Orthorhombic ZrHf7Si8 from first principles

ZrHf7Si8 was derived from ZrTi7Si8 (Amm2; itself made from TiSi by substitution) by replacing Ti by Hf.

The geometry is from PBEsol (VASP, 450 eV cutoff) under symmetry constraints. Values from the machine-learned potential PET-OMat-S follow a separate relaxation.

Computing times, on virtual CPUs of a shared server
Method | k-points | One run
PBEsol (VASP) | 9×5×5 | 2.8 min on 4 CPUs
PET-OMat-S | n/a | under 1 s on 1 CPU
One run is the wall time to compute the 16-atom cell from scratch, at fixed geometry with those k-points, plus any analysis of its bands, orbitals and charges, which differs between methods.

A machine-learned potential finds that this structure, once disturbed, distorts and gains at least 362 meV per atom. The density of states is a broadened average over interpolated bands, and can be 20% or more from the value at the Fermi level itself.

Method | Formation energy (eV/atom) | Volume per atom (Å³) | Density of states within 0.4 eV of E_F (states/eV per atom)
PBEsol | −0.552 | 17.01 | 0.48
PET-OMat-S | −0.467 | 17.85 | n/a

It has no band gap in PBEsol, and the states at the Fermi level are mainly Hf d.

At 0 K, PET-OMat-S finds it unstable against strain.

The crystal is orthorhombic (Cmmm). Its primitive cell in fractional coordinates:
a, b, c = 3.87, 8.926, 8.926 Å; α, β, γ = 118.02°, 90°, 90°
Si 0 0.8507 0.1013
Si 0 0.1013 0.8507
Si 0.5 0.3498 0.0995
Si 0.5 0.0995 0.3498
Si 0 0.348 0.5985
Si 0 0.5985 0.348
Si 0.5 0.8502 0.599
Si 0.5 0.599 0.8502
Hf 0 0.2246 0.2246
Hf 0.5 0.9757 0.9757
Hf 0.5 0.2246 0.7246
Hf 0 0.4749 0.9744
Hf 0.5 0.4735 0.4735
Hf 0.5 0.7246 0.2246
Hf 0 0.9744 0.4749
Zr 0 0.7246 0.7246